Computed properties of OsRuN4 (P2/m)

This crystal was built from RuN2 (Pnnm) by making a 1 + 1 superlattice of Ru and Os (010) planes.

How was it computed?
The geometry is from r2SCAN (our DFT code, 500 eV cutoff) under symmetry constraints. Values from the hybrid HSE06 (our DFT code) and PBEsol (our DFT code) follow a separate relaxation.

Computing times, on virtual CPUs of a shared AMD EPYC server
Method | k-points | One run
r2SCAN (our DFT code) | 14×9×8 | 67 s on 1 CPU
r2SCAN (VASP) | 14×9×8 | not given
PBEsol (our DFT code) | 14×9×8 | 36 s on 1 CPU
LAK (VASP) | 14×9×8 | not given
MS-B86bl (VASP) | 14×9×8 | not given
HSE06 (our DFT code) | 13×9×8 | 40 s on 6 CPUs
HSEsol (our DFT code) | 13×9×8 | 57 s on 4 CPUs
RPA@r2SCAN (VASP) | n/a | not given
PBEsol+DMFT (w2dynamics) | 16×10×8 | not given
One run is the wall time to compute the 6-atom cell from scratch, at fixed geometry with those k-points, plus any analysis of its bands, orbitals and charges, which differs between methods. The RPA's time for a cell covers about twenty starts of its program, on the primitive cell and several k-meshes, which count as one run. DMFT's k-points and times are for primitive cells, which can have fewer atoms, and one run covers its bands and all the iterations of its loop.

HSE06 tends to make a metal's bands too wide and its moments too large, so a GGA is often nearer to measurement. The density of states is a broadened average over interpolated bands, and can be 20% or more from the value at the Fermi level itself.

Where are the atoms?
data_OsRuN4
_symmetry_space_group_name_H-M 'P2/m'
_symmetry_Int_Tables_number 10
_cell_length_a 4.09
_cell_length_b 2.694
_cell_length_c 4.905
_cell_angle_alpha 90
_cell_angle_beta 90.02
_cell_angle_gamma 90
loop_
_atom_site_label
_atom_site_fract_x
_atom_site_fract_y
_atom_site_fract_z
N1 0.1222 0 0.4058
N2 0.6262 0.5 0.093
Os1 0 0 0
Ru1 0.5 0.5 0.5

What is known of its stability?
At 0 K, PBEsol finds no imaginary vibration at the zone centre. In r2SCAN it is unstable against its elements. The RPA's numerical error is about 5 meV per atom in a crystal with a clear gap and 15 in one without, or at times three times that, so it doesn't resolve smaller differences. In RPA@r2SCAN (VASP), at the r2SCAN geometry, this crystal's formation energy from the elements is 0.537 eV/atom.

What does the calculation predict?
Property | r2SCAN | HSE06 | PBEsol
Formation energy (eV/atom) | 0.355 | 0.457 | 0.254
Volume per atom (Å³) | 9.01 | 8.84 | 8.86
Bulk modulus (GPa) | 350 | 369 | 365
Density of states within 0.4 eV of E_F (states/eV per atom) | 0.39 | 0.19 | 0.43
Shear modulus (GPa) | 211 | 237 | 214
Debye temperature from elasticity (K) | 706 | 745 | 709

It has no band gap in r2SCAN, and the states at the Fermi level are mainly Os d and Ru d. It has none in HSE06 or HSEsol either. MS-B86bl in the program VASP disagrees on the formation energy, giving 0.669 eV/atom. Dynamical mean-field theory (PBEsol+DMFT in w2dynamics; U = 4.8 eV and J = 0.62 eV on Ru d; a static U of 6 eV on N p) describes the paramagnet at 600 K. Such results depend on U and J, and some true Mott insulators stay metals. The paramagnet is a Fermi liquid. It has a mass enhancement of 1.0 and no large unscreened d moment.